LaPtInO6 (P312)

LaPtInO6 was modelled from LaPtAlO6 (P312) by replacing Al by In.

VASP relaxed the cell in r2SCAN, with PBE PAW potentials (O, In_d, La, Pt), a 520 eV cutoff, Gaussian smearing of 0.1 eV. A copy was also relaxed with the machine-learned potential MACE-MPA-0.

Computing times, on virtual CPUs of a shared Intel Xeon server
Method | k-points | One run
r2SCAN (VASP) | 7×7×6 | not given
r2SCAN (GPAW) | 7×7×6 | 3 min on 8 CPUs
MS2 (VASP) | 7×7×6 | not given
OFR2 (VASP) | 7×7×6 | not given
MACE-MPA-0 | n/a | under 1 s on 1 CPU
One run is the wall time to compute the 9-atom cell from scratch, at fixed geometry with those k-points, plus any analysis of its bands, orbitals and charges, which differs between methods.

The density of states is a broadened average over interpolated bands, and can be 20% or more from the value at the Fermi level itself.

{"space_group": "P312 (No. 149)", "abc_angstrom": [5.435, 5.435, 5.038], "angles": [90, 90, 120], "sites": [["O", "6l", 0.029, 0.3758, 0.2821], ["In", "1f", 0.6667, 0.3333, 0.5], ["La", "1a", 0, 0, 0], ["Pt", "1d", 0.3333, 0.6667, 0.5]]}

Formation energy (eV/atom): r2SCAN gives −1.681, MACE-MPA-0 gives −1.664
Volume per atom (Å³): r2SCAN gives 14.32, MACE-MPA-0 gives 14.72
Bulk modulus (GPa): MACE-MPA-0 gives 103
Density of states at E_F (states/eV per atom): r2SCAN gives 0.81

It has no band gap in r2SCAN, and the states at the Fermi level are mainly O p and Pt d. The hybrid HSE06 in the program VASP has no result, as it failed a test of convergence.

At 0 K, MACE-MPA-0 finds no imaginary vibration in a supercell of 72 atoms.